Relaxed structures: CuGaSSe

Hydrostatic pressure was applied to CuGaSSe. The atoms and the lattice relaxed at each pressure.

CuGaSSe (Cc), at 2 GPa, relaxed in PBEsol (VASP):
{"group": "Cc", "cell": {"a": 7.615, "b": 7.616, "c": 6.536, "beta": 125.21}, "sites": [["Cu", "4a", 0.1137, 0.3594, 0.4995], ["Ga", "4a", 0.1339, 0.1194, 0.0002], ["S", "4a", 0.2547, 0.1255, 0.7506], ["Se", "4a", 0.2477, 0.381, 0.2496]]}

CuGaSSe (Cc), at 4 GPa, relaxed in PBEsol (VASP):
{"group": "Cc", "cell": {"a": 7.561, "b": 7.561, "c": 6.488, "beta": 125.19}, "sites": [["Cu", "4a", 0.1138, 0.3591, 0.4995], ["Ga", "4a", 0.1338, 0.1195, 0.0002], ["S", "4a", 0.255, 0.1254, 0.7507], ["Se", "4a", 0.2475, 0.3815, 0.2496]]}

CuGaSSe (Cc), at 8 GPa, relaxed in PBEsol (VASP):
{"group": "Cc", "cell": {"a": 7.466, "b": 7.466, "c": 6.403, "beta": 125.16}, "sites": [["Cu", "4a", 0.1138, 0.3579, 0.4995], ["Ga", "4a", 0.1336, 0.1201, 0.0002], ["S", "4a", 0.2555, 0.1248, 0.751], ["Se", "4a", 0.247, 0.3827, 0.2493]]}
